Relaxed structures: Al5As4Sb

Biaxial strain was applied to Al5As4Sb in the (001) plane. Positive strain is tensile. The atoms and the rest of the lattice relaxed, so that the only stress is the imposed one.

Al5As4Sb (Imm2), relaxed in HSE06 (VASP):
{"group": "Imm2", "cell": {"a": 4.081, "b": 20.426, "c": 5.768}, "sites": [["Al", "2a", 0, 0, 0.97], ["Al", "4d", 0, 0.2, 0.0067], ["Al", "4d", 0, 0.3928, 0.0076], ["As", "4d", 0, 0.1035, 0.7494], ["As", "4d", 0, 0.2969, 0.7507], ["Sb", "2b", 0, 0.5, 0.7511]]}

Al5As4Sb (Imm2), relaxed in PBEsol (GPAW):
{"group": "Imm2", "cell": {"a": 4.086, "b": 20.44, "c": 5.769}, "sites": [["Al", "2a", 0, 0, 0.9707], ["Al", "4d", 0, 0.1999, 0.0068], ["Al", "4d", 0, 0.3929, 0.0073], ["As", "4d", 0, 0.1035, 0.7493], ["As", "4d", 0, 0.2968, 0.7504], ["Sb", "2b", 0, 0.5, 0.7515]]}

Al5As4Sb (Imm2), relaxed in LDA (VASP):
{"group": "Imm2", "cell": {"a": 4.059, "b": 20.311, "c": 5.732}, "sites": [["Al", "2a", 0, 0, 0.9693], ["Al", "4d", 0, 0.1999, 0.0071], ["Al", "4d", 0, 0.3926, 0.0076], ["As", "4d", 0, 0.1036, 0.7493], ["As", "4d", 0, 0.2967, 0.7505], ["Sb", "2b", 0, 0.5, 0.7516]]}

Al5As4Sb (Imm2), +1.2% biaxial strain in the (001) plane, relaxed in HSE06 (VASP):
{"group": "Imm2", "cell": {"a": 4.13, "b": 20.672, "c": 5.702}, "sites": [["Al", "2a", 0, 0, 0.9701], ["Al", "4d", 0, 0.2, 0.0066], ["Al", "4d", 0, 0.3928, 0.0077], ["As", "4d", 0, 0.1035, 0.7495], ["As", "4d", 0, 0.2969, 0.7506], ["Sb", "2b", 0, 0.5, 0.7514]]}

Al5As4Sb (Imm2), +1.2% biaxial strain in the (001) plane, relaxed in PBEsol (GPAW):
{"group": "Imm2", "cell": {"a": 4.135, "b": 20.685, "c": 5.698}, "sites": [["Al", "2a", 0, 0, 0.9707], ["Al", "4d", 0, 0.2, 0.0067], ["Al", "4d", 0, 0.3929, 0.0074], ["As", "4d", 0, 0.1034, 0.7494], ["As", "4d", 0, 0.2968, 0.7503], ["Sb", "2b", 0, 0.5, 0.7518]]}

Al5As4Sb (Imm2), +1.2% biaxial strain in the (001) plane, relaxed in r2SCAN (VASP):
{"group": "Imm2", "cell": {"a": 4.133, "b": 20.686, "c": 5.704}, "sites": [["Al", "2a", 0, 0, 0.9695], ["Al", "4d", 0, 0.2001, 0.0066], ["Al", "4d", 0, 0.3927, 0.0079], ["As", "4d", 0, 0.1036, 0.7495], ["As", "4d", 0, 0.2969, 0.7505], ["Sb", "2b", 0, 0.5, 0.7515]]}

Al5As4Sb (Imm2), +1.2% biaxial strain in the (001) plane, relaxed in LDA (VASP):
{"group": "Imm2", "cell": {"a": 4.108, "b": 20.555, "c": 5.661}, "sites": [["Al", "2a", 0, 0, 0.9693], ["Al", "4d", 0, 0.2, 0.007], ["Al", "4d", 0, 0.3926, 0.0078], ["As", "4d", 0, 0.1035, 0.7494], ["As", "4d", 0, 0.2967, 0.7503], ["Sb", "2b", 0, 0.5, 0.7519]]}

Al5As4Sb (Imm2), +2.4% biaxial strain in the (001) plane, relaxed in HSE06 (VASP):
{"group": "Imm2", "cell": {"a": 4.179, "b": 20.917, "c": 5.634}, "sites": [["Al", "2a", 0, 0, 0.0298], ["Al", "4d", 0, 0.2001, 0.9936], ["Al", "4d", 0, 0.3928, 0.9922], ["As", "4d", 0, 0.1034, 0.2505], ["As", "4d", 0, 0.297, 0.2495], ["Sb", "2b", 0, 0.5, 0.2484]]}

Al5As4Sb (Imm2), +2.4% biaxial strain in the (001) plane, relaxed in PBEsol (GPAW):
{"group": "Imm2", "cell": {"a": 4.184, "b": 20.93, "c": 5.624}, "sites": [["Al", "2a", 0, 0, 0.9708], ["Al", "4d", 0, 0.2, 0.0065], ["Al", "4d", 0, 0.3929, 0.0075], ["As", "4d", 0, 0.1033, 0.7494], ["As", "4d", 0, 0.2969, 0.7501], ["Sb", "2b", 0, 0.5, 0.7521]]}

Al5As4Sb (Imm2), +2.4% biaxial strain in the (001) plane, relaxed in r2SCAN (VASP):
{"group": "Imm2", "cell": {"a": 4.182, "b": 20.932, "c": 5.635}, "sites": [["Al", "2a", 0, 0, 0.0304], ["Al", "4d", 0, 0.2001, 0.9935], ["Al", "4d", 0, 0.3927, 0.992], ["As", "4d", 0, 0.1035, 0.2505], ["As", "4d", 0, 0.2969, 0.2496], ["Sb", "2b", 0, 0.5, 0.2483]]}

Al5As4Sb (Imm2), +2.4% biaxial strain in the (001) plane, relaxed in LDA (VASP):
{"group": "Imm2", "cell": {"a": 4.157, "b": 20.799, "c": 5.587}, "sites": [["Al", "2a", 0, 0, 0.0306], ["Al", "4d", 0, 0.2, 0.9932], ["Al", "4d", 0, 0.3926, 0.9921], ["As", "4d", 0, 0.1034, 0.2506], ["As", "4d", 0, 0.2968, 0.2498], ["Sb", "2b", 0, 0.5, 0.2478]]}

Al5As4Sb (Imm2), +3.6% biaxial strain in the (001) plane, relaxed in HSE06 (VASP):
{"group": "Imm2", "cell": {"a": 4.228, "b": 21.162, "c": 5.564}, "sites": [["Al", "2a", 0, 0, 0.0297], ["Al", "4d", 0, 0.2001, 0.9938], ["Al", "4d", 0, 0.3928, 0.9921], ["As", "4d", 0, 0.1034, 0.2505], ["As", "4d", 0, 0.297, 0.2497], ["Sb", "2b", 0, 0.5, 0.2482]]}

Al5As4Sb (Imm2), +3.6% biaxial strain in the (001) plane, relaxed in PBEsol (GPAW):
{"group": "Imm2", "cell": {"a": 4.233, "b": 21.175, "c": 5.548}, "sites": [["Al", "2a", 0, 0, 0.0292], ["Al", "4d", 0, 0.2, 0.9936], ["Al", "4d", 0, 0.3929, 0.9923], ["As", "4d", 0, 0.1032, 0.2506], ["As", "4d", 0, 0.2969, 0.25], ["Sb", "2b", 0, 0.5, 0.2476]]}

Al5As4Sb (Imm2), +3.6% biaxial strain in the (001) plane, relaxed in r2SCAN (VASP):
{"group": "Imm2", "cell": {"a": 4.231, "b": 21.177, "c": 5.565}, "sites": [["Al", "2a", 0, 0, 0.0303], ["Al", "4d", 0, 0.2001, 0.9937], ["Al", "4d", 0, 0.3927, 0.9919], ["As", "4d", 0, 0.1035, 0.2505], ["As", "4d", 0, 0.297, 0.2497], ["Sb", "2b", 0, 0.5, 0.248]]}

Al5As4Sb (Imm2), +3.6% biaxial strain in the (001) plane, relaxed in LDA (VASP):
{"group": "Imm2", "cell": {"a": 4.206, "b": 21.042, "c": 5.51}, "sites": [["Al", "2a", 0, 0, 0.9694], ["Al", "4d", 0, 0.2, 0.0067], ["Al", "4d", 0, 0.3926, 0.008], ["As", "4d", 0, 0.1034, 0.7494], ["As", "4d", 0, 0.2968, 0.75], ["Sb", "2b", 0, 0.5, 0.7526]]}

Al5As4Sb (Imm2), +3.6% biaxial strain in the (001) plane, other dimensions held, relaxed in HSE06 (VASP):
{"group": "Imm2", "cell": {"a": 4.228, "b": 21.162, "c": 5.768}, "sites": [["Al", "2a", 0, 0, 0.9716], ["Al", "4d", 0, 0.2002, 0.0058], ["Al", "4d", 0, 0.393, 0.0076], ["As", "4d", 0, 0.1034, 0.7495], ["As", "4d", 0, 0.2972, 0.7509], ["Sb", "2b", 0, 0.5, 0.7507]]}

Al5As4Sb (Imm2), +3.6% biaxial strain in the (001) plane, other dimensions held, relaxed in PBEsol (GPAW):
{"group": "Imm2", "cell": {"a": 4.233, "b": 21.175, "c": 5.769}, "sites": [["Al", "2a", 0, 0, 0.9722], ["Al", "4d", 0, 0.2001, 0.0058], ["Al", "4d", 0, 0.3931, 0.0075], ["As", "4d", 0, 0.1033, 0.7495], ["As", "4d", 0, 0.2971, 0.7505], ["Sb", "2b", 0, 0.5, 0.7511]]}

Al5As4Sb (Imm2), +3.6% biaxial strain in the (001) plane, other dimensions held, relaxed in r2SCAN (VASP):
{"group": "Imm2", "cell": {"a": 4.231, "b": 21.177, "c": 5.77}, "sites": [["Al", "2a", 0, 0, 0.029], ["Al", "4d", 0, 0.2002, 0.9941], ["Al", "4d", 0, 0.3928, 0.9922], ["As", "4d", 0, 0.1035, 0.2505], ["As", "4d", 0, 0.2971, 0.2492], ["Sb", "2b", 0, 0.5, 0.2492]]}

Al5As4Sb (Imm2), +3.6% biaxial strain in the (001) plane, other dimensions held, relaxed in LDA (VASP):
{"group": "Imm2", "cell": {"a": 4.206, "b": 21.042, "c": 5.732}, "sites": [["Al", "2a", 0, 0, 0.9709], ["Al", "4d", 0, 0.2001, 0.0061], ["Al", "4d", 0, 0.3928, 0.0078], ["As", "4d", 0, 0.1034, 0.7495], ["As", "4d", 0, 0.297, 0.7506], ["Sb", "2b", 0, 0.5, 0.7512]]}
